Relaxed structures: CrPd14Ga

One point defect at a time was put into CrPd14Ga: Pd vacancy (site 1 of 5); B interstitial. The perfect cell has 32 atoms. Its lattice was held, and the atoms relaxed.

CrPd14Ga (P4/mmm), spin-polarized, relaxed in r2SCAN:
{"group": "P4/mmm", "cell": {"a": 5.511, "c": 7.797}, "sites": [["Cr", "1a", 0, 0, 0], ["Ga", "1c", 0.5, 0.5, 0], ["Pd", "1b", 0, 0, 0.5], ["Pd", "1d", 0.5, 0.5, 0.5], ["Pd", "2e", 0, 0.5, 0.5], ["Pd", "2f", 0, 0.5, 0], ["Pd", "8r", 0.2504, 0.2504, 0.244]]}

CrPd14Ga (P4/mmm), spin-polarized, relaxed in PBEsol:
{"group": "P4/mmm", "cell": {"a": 5.464, "c": 7.715}, "sites": [["Cr", "1a", 0, 0, 0], ["Ga", "1c", 0.5, 0.5, 0], ["Pd", "1b", 0, 0, 0.5], ["Pd", "1d", 0.5, 0.5, 0.5], ["Pd", "2e", 0, 0.5, 0.5], ["Pd", "2f", 0, 0.5, 0], ["Pd", "8r", 0.2493, 0.2493, 0.2438]]}

A neutral Pd vacancy (site 1 of 5) in CrPd14Ga (P4/mmm), 32-atom cell, spin-polarized, relaxed in r2SCAN:
{"group": "I4/mmm", "cell": {"a": 7.793, "c": 15.594}, "sites": [["Cr", "4e", 0, 0, 0.2505], ["Ga", "4d", 0, 0.5, 0.25], ["Pd", "2b", 0, 0, 0.5], ["Pd", "4c", 0, 0.5, 0], ["Pd", "8f", 0.25, 0.25, 0.25], ["Pd", "8h", 0.2465, 0.2465, 0], ["Pd", "16n", 0, 0.2471, 0.1262], ["Pd", "16n", 0, 0.252, 0.3728]]}

A neutral Pd vacancy (site 1 of 5) in CrPd14Ga (P4/mmm), 32-atom cell, spin-polarized, relaxed in PBEsol:
{"group": "I4/mmm", "cell": {"a": 7.727, "c": 15.43}, "sites": [["Cr", "4e", 0, 0, 0.2497], ["Ga", "4d", 0, 0.5, 0.25], ["Pd", "2b", 0, 0, 0.5], ["Pd", "4c", 0, 0.5, 0], ["Pd", "8f", 0.25, 0.25, 0.25], ["Pd", "8h", 0.247, 0.247, 0], ["Pd", "16n", 0, 0.2462, 0.1264], ["Pd", "16n", 0, 0.2507, 0.3724]]}

A neutral B interstitial in CrPd14Ga (P4/mmm), 32-atom cell, spin-polarized, relaxed in r2SCAN:
{"group": "Imm2", "cell": {"a": 7.793, "b": 15.594, "c": 7.793}, "sites": [["B", "2a", 0, 0, 0.2496], ["Cr", "4d", 0, 0.2504, 0.9979], ["Ga", "4d", 0, 0.2513, 0.5031], ["Pd", "2a", 0, 0, 0.5116], ["Pd", "2a", 0, 0, 0.9888], ["Pd", "2b", 0, 0.5, 0.0024], ["Pd", "2b", 0, 0.5, 0.4967], ["Pd", "4c", 0.2389, 0.5, 0.7495], ["Pd", "4c", 0.2464, 0.5, 0.2501], ["Pd", "4d", 0, 0.1291, 0.7479], ["Pd", "4d", 0, 0.1326, 0.253], ["Pd", "4d", 0, 0.3706, 0.7482], ["Pd", "4d", 0, 0.3712, 0.2513], ["Pd", "8e", 0.2471, 0.3712, 0.0013], ["Pd", "8e", 0.249, 0.3711, 0.4984], ["Pd", "8e", 0.2492, 0.2496, 0.75]]}

A neutral B interstitial in CrPd14Ga (P4/mmm), 32-atom cell, spin-polarized, relaxed in PBEsol:
{"group": "Imm2", "cell": {"a": 7.727, "b": 15.43, "c": 7.727}, "sites": [["B", "2a", 0, 0, 0.2492], ["Cr", "4d", 0, 0.2506, 0.9975], ["Ga", "4d", 0, 0.2511, 0.5025], ["Pd", "2a", 0, 0, 0.5122], ["Pd", "2a", 0, 0, 0.9878], ["Pd", "2b", 0, 0.5, 0.0029], ["Pd", "2b", 0, 0.5, 0.4966], ["Pd", "4c", 0.2381, 0.5, 0.7496], ["Pd", "4c", 0.2464, 0.5, 0.25], ["Pd", "4d", 0, 0.1293, 0.7491], ["Pd", "4d", 0, 0.1333, 0.2518], ["Pd", "4d", 0, 0.3704, 0.7495], ["Pd", "4d", 0, 0.371, 0.2502], ["Pd", "8e", 0.2463, 0.3712, 0.0013], ["Pd", "8e", 0.2487, 0.2496, 0.7501], ["Pd", "8e", 0.25, 0.1289, 0.9986]]}
